Relaxed structures: In2S3

Shear strain was applied to In2S3 between [11-20] and [1-100]. The strain is the decrease of the right angle between them, in hundredths of a radian. Only the atoms relaxed in the strained cells.

In2S3 (R-3c), +1.8% shear strain between [11-20] and [1-100], relaxed in HSE06 (VASP):
{"group": "P-1", "cell": {"a": 6.534, "b": 6.586, "c": 6.993, "alpha": 62.23, "beta": 62.31, "gamma": 60.78}, "sites": [["In", "2i", 0.1432, 0.1471, 0.566], ["In", "2i", 0.354, 0.3542, 0.934], ["S", "2i", 0.0488, 0.7501, 0.7498], ["S", "2i", 0.2501, 0.5486, 0.2496], ["S", "2i", 0.4518, 0.0483, 0.7498]]}

In2S3 (R-3c), +1.8% shear strain between [11-20] and [1-100], relaxed in PBEsol (VASP):
{"group": "P-1", "cell": {"a": 6.523, "b": 6.575, "c": 6.974, "alpha": 62.2, "beta": 62.28, "gamma": 60.78}, "sites": [["In", "2i", 0.1433, 0.1469, 0.5663], ["In", "2i", 0.3542, 0.3543, 0.9337], ["S", "2i", 0.048, 0.7499, 0.7498], ["S", "2i", 0.2498, 0.5475, 0.2496], ["S", "2i", 0.4536, 0.0468, 0.7498]]}

In2S3 (R-3c), +1.8% shear strain between [11-20] and [1-100], relaxed in r2SCAN (VASP):
{"group": "P-1", "cell": {"a": 6.552, "b": 6.603, "c": 7.018, "alpha": 62.25, "beta": 62.33, "gamma": 60.78}, "sites": [["In", "2i", 0.1442, 0.1478, 0.5636], ["In", "2i", 0.3533, 0.3534, 0.9364], ["S", "2i", 0.0501, 0.75, 0.7498], ["S", "2i", 0.2501, 0.5497, 0.2497], ["S", "2i", 0.4508, 0.0493, 0.7498]]}

In2S3 (R-3c), +3.6% shear strain between [11-20] and [1-100], relaxed in HSE06 (VASP):
{"group": "P-1", "cell": {"a": 6.483, "b": 6.587, "c": 6.977, "alpha": 62.47, "beta": 62.64, "gamma": 61.56}, "sites": [["In", "2i", 0.1418, 0.1496, 0.5659], ["In", "2i", 0.3526, 0.3531, 0.9342], ["S", "2i", 0.0492, 0.7502, 0.7496], ["S", "2i", 0.2502, 0.5488, 0.2492], ["S", "2i", 0.4519, 0.0484, 0.7496]]}

In2S3 (R-3c), +3.6% shear strain between [11-20] and [1-100], relaxed in PBEsol (VASP):
{"group": "P-1", "cell": {"a": 6.472, "b": 6.575, "c": 6.958, "alpha": 62.44, "beta": 62.61, "gamma": 61.56}, "sites": [["In", "2i", 0.142, 0.1492, 0.5663], ["In", "2i", 0.353, 0.353, 0.9339], ["S", "2i", 0.0489, 0.7499, 0.7496], ["S", "2i", 0.2496, 0.5479, 0.2491], ["S", "2i", 0.4542, 0.0466, 0.7495]]}

In2S3 (R-3c), +3.6% shear strain between [11-20] and [1-100], relaxed in r2SCAN (VASP):
{"group": "P-1", "cell": {"a": 6.501, "b": 6.604, "c": 7.002, "alpha": 62.5, "beta": 62.66, "gamma": 61.56}, "sites": [["In", "2i", 0.1429, 0.1501, 0.5636], ["In", "2i", 0.352, 0.3523, 0.9365], ["S", "2i", 0.0507, 0.7502, 0.7497], ["S", "2i", 0.2501, 0.55, 0.2494], ["S", "2i", 0.4511, 0.0492, 0.7497]]}

In2S3 (R-3c), +5.4% shear strain between [11-20] and [1-100], relaxed in HSE06 (VASP):
{"group": "P-1", "cell": {"a": 6.432, "b": 6.588, "c": 6.961, "alpha": 62.71, "beta": 62.97, "gamma": 62.34}, "sites": [["In", "2i", 0.1403, 0.152, 0.5659], ["In", "2i", 0.3512, 0.3518, 0.9343], ["S", "2i", 0.0498, 0.7503, 0.7493], ["S", "2i", 0.2504, 0.5491, 0.2488], ["S", "2i", 0.452, 0.0486, 0.7494]]}

In2S3 (R-3c), +5.4% shear strain between [11-20] and [1-100], relaxed in PBEsol (VASP):
{"group": "P-1", "cell": {"a": 6.421, "b": 6.577, "c": 6.942, "alpha": 62.68, "beta": 62.94, "gamma": 62.34}, "sites": [["In", "2i", 0.1409, 0.1516, 0.5659], ["In", "2i", 0.3517, 0.3518, 0.9342], ["S", "2i", 0.05, 0.7499, 0.7494], ["S", "2i", 0.2494, 0.5485, 0.2487], ["S", "2i", 0.4547, 0.0465, 0.7493]]}

In2S3 (R-3c), +5.4% shear strain between [11-20] and [1-100], relaxed in r2SCAN (VASP):
{"group": "P-1", "cell": {"a": 6.449, "b": 6.606, "c": 6.986, "alpha": 62.74, "beta": 63.0, "gamma": 62.34}, "sites": [["In", "2i", 0.1415, 0.1525, 0.5636], ["In", "2i", 0.3508, 0.351, 0.9367], ["S", "2i", 0.0514, 0.7503, 0.7494], ["S", "2i", 0.2502, 0.5502, 0.249], ["S", "2i", 0.4514, 0.0492, 0.7495]]}
